Relaxed structures: Al2PAs

In Al2PAs, a fraction x of the P atoms was replaced by Sb. Every composition used one cell of 8 atoms with 2 of these sites, and the atoms and the lattice relaxed.

Al2PAs (Pmc21), relaxed in PBE (VASP):
{"group": "Pmc2_1", "cell": {"a": 3.964, "b": 6.866, "c": 6.509}, "sites": [["Al", "2a", 0, 0.3258, 0.494], ["Al", "2b", 0.5, 0.1595, 0.0073], ["As", "2a", 0, 0.3318, 0.8752], ["P", "2b", 0.5, 0.1646, 0.3756]]}

Al4SbPAs2 (Pm), relaxed in PBE (VASP):
{"group": "Pm", "cell": {"a": 6.722, "b": 4.089, "c": 7.088, "beta": 90.0}, "sites": [["Al", "1a", 0.4936, 0, 0.6494], ["Al", "1a", 0.9979, 0, 0.3268], ["Al", "1b", 0.0254, 0.5, 0.8424], ["Al", "1b", 0.4799, 0.5, 0.1813], ["As", "1a", 0.1257, 0, 0.6617], ["As", "1a", 0.6231, 0, 0.3268], ["P", "1b", 0.1208, 0.5, 0.1737], ["Sb", "1b", 0.6297, 0.5, 0.8379]]}

Al2SbAs (Pmc21), relaxed in PBE (VASP):
{"group": "Pmc2_1", "cell": {"a": 4.219, "b": 7.307, "c": 6.937}, "sites": [["Al", "2a", 0, 0.3479, 0.5144], ["Al", "2b", 0.5, 0.1824, 0.9874], ["As", "2a", 0, 0.3379, 0.8754], ["Sb", "2b", 0.5, 0.1694, 0.3748]]}
